GdZrBi4 (Pnnm)

The starting structure is that of ZrSb2 (Pnnm), with the Zr on one of its sites replaced by Gd, and Sb replaced by Bi.

VASP relaxed the atoms and the lattice in PBE+U, with PBE PAW potentials (Zr_sv, Gd, Bi), a 520 eV cutoff, Gaussian smearing of 0.1 eV, U = 6 eV on Gd f and 3×2×6 k-points along the computed cell's own vectors. The spins are collinear and spin–orbit coupling is left out, so no moment has an orbital part. An atom's moment is the part within a sphere round it, so the atoms' moments needn't add up to the cell's. In a test, a search of spin orders like the one below ended with antiparallel spins for three in four known antiferromagnets, and with parallel ones for seven in eight ferromagnets.

Computing times, on virtual CPUs of a shared Intel Xeon server
Method | k-points | Work | Runs | Total CPU time
PBE+U (VASP) | 3×2×6 | 1 cell of 24 atoms, relaxed | 4 | 15 h
A total includes any relaxation, mostly from another method's geometry, and further runs for band edges, spin states, other properties or references, whose cells and meshes can differ.

The PBE+U formation energy is against the pure elements, each relaxed by the same method, and has no fitted corrections. In a test on known compounds, such values lay typically 0.05 eV per atom from measured enthalpies, and over 0.18 in one case of ten. It doesn't show whether the crystal is stable against other compounds.

The crystal is orthorhombic (Pnnm). Its 24-atom cell in fractional coordinates:
a, b, c = 11.035, 15.577, 4.166 Å; α, β, γ = 90°, 90°, 90°
Zr 0.6539 0.9964 0.5
Zr 0.3461 0.0036 0.5
Zr 0.1539 0.5036 0
Zr 0.8461 0.4964 0
Gd 0.9829 0.7573 0
Gd 0.0171 0.2427 0
Gd 0.4829 0.7427 0.5
Gd 0.5171 0.2573 0.5
Bi 0.8595 0.9585 0
Bi 0.1405 0.0415 0
Bi 0.3595 0.5415 0.5
Bi 0.6405 0.4585 0.5
Bi 0.6804 0.6523 0
Bi 0.3196 0.3477 0
Bi 0.1804 0.8477 0.5
Bi 0.8196 0.1523 0.5
Bi 0.7674 0.8096 0.5
Bi 0.2326 0.1904 0.5
Bi 0.2674 0.6904 0
Bi 0.7326 0.3096 0
Bi 0.9913 0.6046 0.5
Bi 0.0087 0.3954 0.5
Bi 0.4913 0.8954 0
Bi 0.5087 0.1046 0

Spin moments in μB, in the same order of atoms:
PBE+U: −0.04 −0.04 −0.04 −0.04 6.94 6.94 6.94 6.94 0.00 0.00 0.00 0.00 −0.01 −0.01 −0.01 −0.01 −0.02 −0.02 −0.02 −0.02 −0.01 −0.01 −0.01 −0.01

Property | Method and value
Net spin moment of the 24-atom cell | PBE+U gives 28.61 μB
Formation energy | PBE+U gives −0.415 eV/atom
Volume | PBE+U gives 29.84 Å³ per atom

In PBE+U the state given has parallel spins, and no gap or one of under 0.1 eV. Its spins started with sizes of 7 μB on Gd. The crystal was first relaxed from a start with parallel spins, and two other patterns of signs were then tried at that geometry. The first state is the one given. The nearest other had antiparallel spins that cancel, and lay within 1 meV per atom of Gd of it, above or below. So small a difference leaves the true order open. The relaxation kept the symmetry of the atoms and their starting spins. Any distortions of under 0.02 Å were then averaged out.